Monoclinic Y6ScGaN8 from first principles

This crystal was modelled from Y6ScInN8 (P2/m; itself made from Y3ScN4 by substitution) by replacing In by Ga.

We optimised the atoms and lattice with plane-wave PBEsol in Quantum ESPRESSO, keeping the symmetry. We then ran the hybrid HSE06 (VASP) on the result. For comparison we relaxed it with the machine-learned potential PET-MAD-S 1.6.

Computing times, on virtual CPUs of a shared server
Method | k-points | One run
PBEsol (Quantum ESPRESSO) | 4×7×2 | 2.4 min on 8 CPUs
LAK (VASP) | 4×7×2 | not given
HSE06 (VASP) | 2×4×1 | not given
PET-MAD-S 1.6 | n/a | under 1 s on 1 CPU
One run is the wall time to compute the 16-atom cell from scratch, at fixed geometry with those k-points, plus any analysis of its bands, orbitals and charges, which differs between methods.

The crystal is monoclinic (P2/m). Its primitive cell in extended XYZ format, in Å:
16
Lattice="5.8647 0 0.0421 0 3.3477 0 -1.876 0 10.8576" pbc="T T T"
N 2.053 0 1.28
N 0.049 0 4.018
N 1.936 0 9.619
N 3.939 0 6.881
N 4.942 1.674 1.219
N 2.988 1.674 4.044
N -0.953 1.674 9.68
N 1.001 1.674 6.856
Sc 2.932 1.674 0.021
Y 0.017 0 8.264
Y 1.994 0 5.45
Y 3.971 0 2.636
Y 2.964 1.674 8.301
Y -0.938 1.674 5.429
Y 1.024 1.674 2.599
Ga 0 0 0

Y has 6 N at 2.35 to 2.44 Å; Sc has 6 N at 2.27 to 2.34 Å; Ga has 6 N at 2.24 to 2.42 Å.

Band gap (eV): PBEsol gives 0.24, HSE06 gives 1.30
Formation energy (eV/atom): PBEsol gives −1.627, PET-MAD-S 1.6 gives −1.741
Volume per atom (Å³): PBEsol gives 13.34, PET-MAD-S 1.6 gives 13.66
Bulk modulus (GPa): PET-MAD-S 1.6 gives 158

The PBEsol gap is so narrow that the bands may be crossed or inverted.

At 0 K, PET-MAD-S 1.6 finds it unstable, with imaginary vibration at the zone centre (down to 79i cm⁻¹).